Crystal record: Cd4SnSiO8 (P3m1)

Cd4SnSiO8 was modelled from Zn4SnSiO8 (P3m1; itself made from Mg2SiO4 by substitution) by replacing Zn by Cd.

Structure relaxed by HSE06 in the program VASP. Relaxed separately: r2SCAN (VASP) and the machine-learned potential SevenNet-l3i5+D3(BJ).

Computing times, on virtual CPUs of a shared Intel Xeon server
Method | k-points | One run
HSE06 (VASP) | 3×3×3 | not given
r2SCAN (VASP) | 5×5×5 | not given
SCAN (GPAW) | 5×5×5 | 18 min on 6 CPUs
DD-RSH-CAM (VASP) | 3×3×3 | not given
SevenNet-l3i5+D3(BJ) | n/a | 1 s on 1 CPU
One run is the wall time to compute the 14-atom cell from scratch, at fixed geometry with those k-points, plus any analysis of its bands, orbitals and charges, which differs between methods. One run of DD-RSH-CAM (VASP) leaves out the run for its permittivity. Semilocal runs correct the energies, forces and stresses of HSE06 (VASP) for a coarse k-mesh, and a single run's time leaves them out.

The HSE06 k-mesh is coarse, which can put its gap about 0.05 eV off.

Property | HSE06 | r2SCAN | SevenNet-l3i5+D3(BJ)
Band gap (eV) | 2.33 | 1.29 | n/a
Formation energy (eV/atom) | −1.531 | −1.677 | −1.503
Volume per atom (Å³) | 14.29 | 14.20 | 14.34
Bulk modulus (GPa) | n/a | n/a | 93
Harmonic-mean electron mass (m_e) | n/a | 0.260 | n/a

In HSE06 the gap is direct; the valence edge is mainly O p; the conduction edge is mainly Cd s and O s. The hybrid DD-RSH-CAM in the program VASP disagrees on the band gap, giving 3.50 eV. Local-orbital BLYP+D3 in the program SIESTA disagrees on the band gap, giving 0.59 eV.

At 0 K, SevenNet-l3i5+D3(BJ) finds a vibration that is very soft or unstable.

{"space_group": "P3m1 (No. 156)", "abc_angstrom": [6.553, 6.553, 5.38], "angles": [90, 90, 120], "sites": [["O", "1b", 0.3333, 0.6667, 0.3045], ["O", "3d", 0.3987, 0.1993, 0.1982], ["O", "1c", 0.6667, 0.3333, 0.7704], ["O", "3d", 0.1808, 0.3617, 0.7716], ["Si", "1c", 0.6667, 0.3333, 0.0749], ["Cd", "3d", 0.5061, 0.0123, 0.5069], ["Cd", "1a", 0, 0, 0.9708], ["Sn", "1b", 0.3333, 0.6667, 0.9492]]}